Relaxed structures: ZrTiSi4

In ZrTiSi4, one Zr atom in 6 was replaced by Nb, Hf or Ta. All runs used one cell of 36 atoms, in which the atoms and the lattice relaxed.

ZrTiSi4 (F222), relaxed in r2SCAN (VASP):
{"group": "F222", "cell": {"a": 4.954, "b": 8.495, "c": 8.762}, "sites": [["Si", "8f", 0, 0.1592, 0], ["Si", "8i", 0.25, 0.0949, 0.25], ["Ti", "4d", 0.25, 0.25, 0.75], ["Zr", "4b", 0, 0, 0.5]]}

Nb substituting for Zr in ZrTiSi4 (F222), 1 in 6, relaxed in r2SCAN (VASP):
{"group": "C222", "cell": {"a": 8.731, "b": 14.793, "c": 8.461}, "sites": [["Nb", "2c", 0, 0.5, 0.5], ["Si", "4i", 0, 0, 0.3404], ["Si", "4j", 0, 0.5, 0.1675], ["Si", "4k", 0.25, 0.25, 0.0936], ["Si", "4k", 0.25, 0.25, 0.4042], ["Si", "8l", 0.0002, 0.335, 0.3421], ["Si", "8l", 0.0012, 0.167, 0.8415], ["Si", "8l", 0.2462, 0.4176, 0.5936], ["Si", "8l", 0.2495, 0.0831, 0.9038], ["Ti", "4k", 0.25, 0.25, 0.748], ["Ti", "8l", 0.2498, 0.0833, 0.2499], ["Zr", "2a", 0, 0, 0], ["Zr", "4g", 0, 0.3341, 0], ["Zr", "4h", 0, 0.1666, 0.5]]}

Nb substituting for Zr in ZrTiSi4 (F222), 1 in 6, relaxed in PBEsol (VASP):
{"group": "C222", "cell": {"a": 8.703, "b": 14.703, "c": 8.39}, "sites": [["Nb", "2c", 0, 0.5, 0.5], ["Si", "4i", 0, 0, 0.3385], ["Si", "4j", 0, 0.5, 0.1679], ["Si", "4k", 0.25, 0.25, 0.0911], ["Si", "4k", 0.25, 0.25, 0.4065], ["Si", "8l", 0.0003, 0.3348, 0.3402], ["Si", "8l", 0.0009, 0.167, 0.8397], ["Si", "8l", 0.2464, 0.4174, 0.5913], ["Si", "8l", 0.2495, 0.0831, 0.9063], ["Ti", "4k", 0.25, 0.25, 0.7481], ["Ti", "8l", 0.2499, 0.0833, 0.25], ["Zr", "2a", 0, 0, 0], ["Zr", "4g", 0, 0.3341, 0], ["Zr", "4h", 0, 0.1665, 0.5]]}

Hf substituting for Zr in ZrTiSi4 (F222), 1 in 6, relaxed in r2SCAN (VASP):
{"group": "C222", "cell": {"a": 8.754, "b": 14.842, "c": 8.485}, "sites": [["Hf", "2c", 0, 0.5, 0.5], ["Si", "4i", 0, 0, 0.3407], ["Si", "4j", 0, 0.5, 0.1608], ["Si", "4k", 0.25, 0.25, 0.0945], ["Si", "4k", 0.25, 0.25, 0.4046], ["Si", "8l", 0.0001, 0.1667, 0.8408], ["Si", "8l", 0.0001, 0.3339, 0.6588], ["Si", "8l", 0.2493, 0.4169, 0.5941], ["Si", "8l", 0.25, 0.0833, 0.905], ["Ti", "4k", 0.25, 0.25, 0.7495], ["Ti", "8l", 0.2498, 0.4168, 0.2505], ["Zr", "2a", 0, 0, 0], ["Zr", "4g", 0, 0.3334, 0], ["Zr", "4h", 0, 0.1668, 0.5]]}

Hf substituting for Zr in ZrTiSi4 (F222), 1 in 6, relaxed in PBEsol (VASP):
{"group": "C222", "cell": {"a": 8.73, "b": 14.753, "c": 8.409}, "sites": [["Hf", "2c", 0, 0.5, 0.5], ["Si", "4i", 0, 0, 0.3391], ["Si", "4j", 0, 0.5, 0.162], ["Si", "4k", 0.25, 0.25, 0.0922], ["Si", "4k", 0.25, 0.25, 0.407], ["Si", "8l", 0, 0.1667, 0.8391], ["Si", "8l", 0, 0.3338, 0.6606], ["Si", "8l", 0.2494, 0.4168, 0.592], ["Si", "8l", 0.25, 0.0833, 0.9075], ["Ti", "4k", 0.25, 0.25, 0.7496], ["Ti", "8l", 0.2498, 0.4167, 0.2503], ["Zr", "2a", 0, 0, 0], ["Zr", "4g", 0, 0.3335, 0], ["Zr", "4h", 0, 0.1667, 0.5]]}

Ta substituting for Zr in ZrTiSi4 (F222), 1 in 6, relaxed in r2SCAN (VASP):
{"group": "C222", "cell": {"a": 8.728, "b": 14.788, "c": 8.459}, "sites": [["Si", "4i", 0, 0, 0.3404], ["Si", "4j", 0, 0.5, 0.1675], ["Si", "4k", 0.25, 0.25, 0.0935], ["Si", "4k", 0.25, 0.25, 0.4038], ["Si", "8l", 0.0002, 0.3351, 0.3421], ["Si", "8l", 0.0011, 0.1669, 0.8416], ["Si", "8l", 0.2462, 0.4175, 0.5939], ["Si", "8l", 0.2495, 0.083, 0.9039], ["Ta", "2c", 0, 0.5, 0.5], ["Ti", "4k", 0.25, 0.25, 0.748], ["Ti", "8l", 0.2499, 0.4167, 0.2502], ["Zr", "2a", 0, 0, 0], ["Zr", "4g", 0, 0.3341, 0], ["Zr", "4h", 0, 0.1666, 0.5]]}

Ta substituting for Zr in ZrTiSi4 (F222), 1 in 6, relaxed in PBEsol (VASP):
{"group": "C222", "cell": {"a": 8.702, "b": 14.7, "c": 8.389}, "sites": [["Si", "4i", 0, 0, 0.3386], ["Si", "4j", 0, 0.5, 0.1677], ["Si", "4k", 0.25, 0.25, 0.0911], ["Si", "4k", 0.25, 0.25, 0.4062], ["Si", "8l", 0.0003, 0.3348, 0.3402], ["Si", "8l", 0.0008, 0.1669, 0.8398], ["Si", "8l", 0.2466, 0.4172, 0.5916], ["Si", "8l", 0.2495, 0.0831, 0.9064], ["Ta", "2c", 0, 0.5, 0.5], ["Ti", "4k", 0.25, 0.25, 0.7481], ["Ti", "8l", 0.2498, 0.4168, 0.2503], ["Zr", "2a", 0, 0, 0], ["Zr", "4g", 0, 0.3341, 0], ["Zr", "4h", 0, 0.1666, 0.5]]}
